Relaxed structures: Ga2SeS

One point defect at a time was put into a sheet of Ga2SeS: Ga vacancy (next to 1 Ga, 1 S and 2 Se); Se-on-Ga antisite (next to 1 Ga, 1 S and 2 Se); Ga vacancy (next to 1 Ga, 2 S and 1 Se). The perfect cell has 36 atoms. Its lattice was held, and the atoms relaxed.

A neutral Ga vacancy (next to 1 Ga, 1 S and 2 Se) in a sheet of Ga2SeS, 36-atom cell, relaxed in PBE (GPAW):
35
Lattice="5.5928 -9.687 0 5.5928 9.687 0 0 0 17.6964" pbc="T T F"
Se 5.593 -5.277 6.251
Se 5.593 1.15 6.385
S 3.786 4.44 6.484
S 7.4 4.44 6.484
S 3.684 -2.149 6.608
S 7.502 -2.149 6.608
S 1.749 1.145 6.692
S 9.437 1.145 6.692
Se 5.593 7.837 6.935
Ga 3.68 -6.309 7.501
Ga 7.506 -6.309 7.501
Ga 3.668 0.038 7.507
Ga 7.518 0.038 7.507
Ga 5.593 -3.184 7.599
Ga 5.593 3.364 7.585
Ga 1.9 -3.241 7.805
Ga 9.286 -3.241 7.805
Ga 5.593 -9.384 8.261
Ga 3.758 -6.442 9.957
Ga 7.428 -6.442 9.957
Ga 3.744 -0.083 9.999
Ga 7.441 -0.083 9.999
Ga 5.593 -3.322 10.084
Ga 5.593 3.201 10.077
Ga 3.83 6.362 10.272
Ga 7.356 6.362 10.272
Se 1.519 0.829 10.479
Se 9.666 0.829 10.479
S 5.593 1.01 10.983
S 5.593 -5.459 11.101
Se 3.742 -2.181 11.294
Se 7.443 -2.181 11.294
S 5.593 7.385 11.279
Se 3.672 4.102 11.364
Se 7.514 4.102 11.364

A neutral Se-on-Ga antisite (next to 1 Ga, 1 S and 2 Se) in a sheet of Ga2SeS, 36-atom cell, spin-polarized, relaxed in PBE (GPAW):
36
Lattice="5.5928 -9.687 0 5.5928 9.687 0 0 0 17.6964" pbc="T T F"
Se 5.555 7.333 6.182
Se 5.589 -5.408 6.466
S 7.38 -2.148 6.493
Se 5.513 1.048 6.457
S 9.248 1.061 6.492
S 7.454 4.237 6.535
S 3.702 -2.106 6.592
S 1.816 1.054 6.575
S 3.649 4.205 6.583
Ga 5.507 9.527 7.245
Ga 9.206 -3.293 7.483
Ga 7.475 6.394 7.531
Ga 5.556 -3.192 7.63
Ga 7.44 -0.036 7.619
Ga 5.571 3.241 7.635
Ga 9.285 3.181 7.651
Ga 3.623 0 7.764
Ga 1.834 3.157 7.762
Se 0.254 -0.137 9.702
Ga 9.238 -3.196 9.937
Ga 1.893 -3.229 9.999
Ga 3.758 -6.448 10.138
Ga 5.568 -3.211 10.104
Ga 7.482 0.078 10.095
Ga 5.602 3.231 10.108
Ga 3.654 0.163 10.271
Ga 1.871 3.193 10.278
S 5.553 7.627 10.843
S 5.579 -5.33 11.16
S 5.66 1.118 11.153
Se 3.678 -2.121 11.304
Se 7.462 -2.115 11.28
Se 7.455 4.363 11.312
Se 3.792 4.456 11.292
Se 9.29 1.135 11.387
Se 2.185 1.346 11.797

A neutral Ga vacancy (next to 1 Ga, 2 S and 1 Se) in a sheet of Ga2SeS, 36-atom cell, spin-polarized, relaxed in PBE (GPAW):
35
Lattice="5.5928 -9.687 0 5.5928 9.687 0 0 0 17.6964" pbc="T T F"
Se 5.593 -5.308 6.29
Se 5.593 1.203 6.287
S 1.997 1.189 6.438
S 9.189 1.189 6.438
S 3.691 -2.12 6.583
S 7.495 -2.12 6.583
S 3.814 4.541 6.579
S 7.372 4.541 6.579
Ga 1.941 3.267 7.428
Ga 9.244 3.267 7.428
Ga 3.717 0.088 7.5
Ga 7.469 0.088 7.5
Se 5.593 8.248 7.501
Ga 5.593 -3.178 7.577
Ga 5.593 3.344 7.591
Ga 1.933 -3.124 7.826
Ga 9.252 -3.124 7.826
Ga 3.78 -6.497 9.902
Ga 7.406 -6.497 9.902
Ga 5.593 9.204 9.853
Ga 3.831 -0.069 9.97
Ga 7.355 -0.069 9.97
Ga 5.593 -3.317 10.061
Ga 5.593 3.138 10.074
Ga 3.68 6.317 10.278
Ga 7.506 6.317 10.278
Se 1.756 0.896 10.934
Se 9.43 0.896 10.934
S 5.593 -5.479 11.046
S 5.593 1.02 11.13
Se 3.794 -2.168 11.348
Se 7.392 -2.168 11.348
Se 3.662 4.092 11.342
Se 7.524 4.092 11.342
S 5.593 7.333 11.274
